Relaxed structures: Hf3Zr2N4

Hydrostatic pressure was applied to Hf3Zr2N4. The atoms and the lattice relaxed at each pressure.

Hf3Zr2N4 (C2/m), at 2.5 GPa, relaxed in r2SCAN (VASP):
{"group": "C2/m", "cell": {"a": 10.558, "b": 3.188, "c": 7.897, "beta": 119.09}, "sites": [["Hf", "2a", 0, 0, 0], ["Hf", "4i", 0.2017, 0, 0.8012], ["N", "4i", 0.1045, 0.5, 0.9101], ["N", "4i", 0.1983, 0, 0.2879], ["Zr", "4i", 0.1056, 0.5, 0.3998]]}

Hf3Zr2N4 (C2/m), at 2.5 GPa, relaxed in PBEsol (VASP):
{"group": "C2/m", "cell": {"a": 10.51, "b": 3.177, "c": 7.831, "beta": 119.27}, "sites": [["Hf", "2a", 0, 0, 0], ["Hf", "4i", 0.2032, 0, 0.8033], ["N", "4i", 0.1035, 0.5, 0.9069], ["N", "4i", 0.1998, 0, 0.2922], ["Zr", "4i", 0.1052, 0.5, 0.3975]]}

Hf3Zr2N4 (C2/m), at 5 GPa, relaxed in r2SCAN (VASP):
{"group": "C2/m", "cell": {"a": 10.524, "b": 3.178, "c": 7.868, "beta": 119.09}, "sites": [["Hf", "2a", 0, 0, 0], ["Hf", "4i", 0.2015, 0, 0.8009], ["N", "4i", 0.1044, 0.5, 0.9098], ["N", "4i", 0.1983, 0, 0.2884], ["Zr", "4i", 0.1052, 0.5, 0.4]]}

Hf3Zr2N4 (C2/m), at 5 GPa, relaxed in PBEsol (VASP):
{"group": "C2/m", "cell": {"a": 10.476, "b": 3.167, "c": 7.802, "beta": 119.26}, "sites": [["Hf", "2a", 0, 0, 0], ["Hf", "4i", 0.203, 0, 0.803], ["N", "4i", 0.1035, 0.5, 0.9067], ["N", "4i", 0.1997, 0, 0.2925], ["Zr", "4i", 0.1049, 0.5, 0.3978]]}

Hf3Zr2N4 (C2/m), at 7.5 GPa, relaxed in r2SCAN (VASP):
{"group": "C2/m", "cell": {"a": 10.492, "b": 3.168, "c": 7.841, "beta": 119.1}, "sites": [["Hf", "2a", 0, 0, 0], ["Hf", "4i", 0.2014, 0, 0.8007], ["N", "4i", 0.1044, 0.5, 0.9096], ["N", "4i", 0.1983, 0, 0.2888], ["Zr", "4i", 0.1049, 0.5, 0.4001]]}

Hf3Zr2N4 (C2/m), at 7.5 GPa, relaxed in PBEsol (VASP):
{"group": "C2/m", "cell": {"a": 10.443, "b": 3.157, "c": 7.775, "beta": 119.25}, "sites": [["Hf", "2a", 0, 0, 0], ["Hf", "4i", 0.2028, 0, 0.8027], ["N", "4i", 0.1035, 0.5, 0.9066], ["N", "4i", 0.1996, 0, 0.2927], ["Zr", "4i", 0.1046, 0.5, 0.398]]}
